Crystal record: V4Cu2CN (P-3m1)

This crystal was modelled from V4Au2CN (P-3m1) by replacing Au by Cu.

Structure relaxed by r2SCAN in a DFT program. Relaxed separately: the hybrid HSE06.

Computing times, on virtual CPUs of a shared AMD EPYC server
Method | k-points | One run
r2SCAN | 16×16×3 | 42 s on 1 CPU
r2SCAN+SOC | 16×16×3 | 3.4 min on 2 CPUs
HSE06 | 13×13×3 | 37 s on 6 CPUs
PBEsol+DMFT (w2dynamics) | 18×18×4 | not given
One run is the wall time to compute the 8-atom cell from scratch, at fixed geometry with those k-points, plus any analysis of its bands, orbitals and charges, which differs between methods. DMFT's k-points and times are for primitive cells, which can have fewer atoms, and one run covers its bands and all the iterations of its loop.

The formation energy's elemental references include diamond-cubic C. The resistivity is only the part that phonons cause in a perfect, ordered crystal, by the Boltzmann equation with harmonic phonons and no thermal expansion. In tests, half of 74 compounds measured 1.1 to 2 times r2SCAN's value, or 1.2 to 2.1 times PBEsol's, in part from their defects. A quarter measured more, carbides often several times as much, and a few about a third less than was computed. With a mean free path under about 3 nm a real metal's resistivity begins to saturate. That is left out, and may be why PBEsol puts titanium's and vanadium's about 25% high. Vanadium's is 60% high in r2SCAN, which makes its coupling too strong. The mean over directions is the inverse of the mean conductivity, and is near a polycrystal's value. HSE06 tends to make a metal's bands too wide and its moments too large, so a GGA is often nearer to measurement.

The crystal is trigonal (P-3m1). Its primitive cell in fractional coordinates:
a, b, c = 2.857, 2.857, 12.684 Å; α, β, γ = 90°, 90°, 120°
C 0 0 0
N 0 0 0.5
V 0.3333 0.6667 0.0878
V 0.6667 0.3333 0.9122
V 0.3333 0.6667 0.4154
V 0.6667 0.3333 0.5846
Cu 0.3333 0.6667 0.7478
Cu 0.6667 0.3333 0.2522

Formation energy (eV/atom): r2SCAN gives −0.449, HSE06 gives −0.427
Volume per atom (Å³): r2SCAN gives 11.21, HSE06 gives 11.17
Resistivity from phonons at 300 K (mean over directions), in μΩ cm: r2SCAN gives 56.6

It has no band gap in r2SCAN, and the states at the Fermi level are mainly V d. It has none in HSE06 either. PBEsol in a DFT program disagrees on the resistivity from phonons at 300 K (mean over directions), giving 41.1 μΩ cm. Dynamical mean-field theory (PBEsol+DMFT in w2dynamics; U = 5.8 eV and J = 0.64 eV on V d; a static U of 6 eV on N p) describes the paramagnet at 600 K. Such results depend on U and J, and some true Mott insulators stay metals. The paramagnet is a Fermi liquid. It has a mass enhancement of 1.2 and no large unscreened d moment.

At 0 K, r2SCAN finds no imaginary vibration in a supercell of 400 atoms.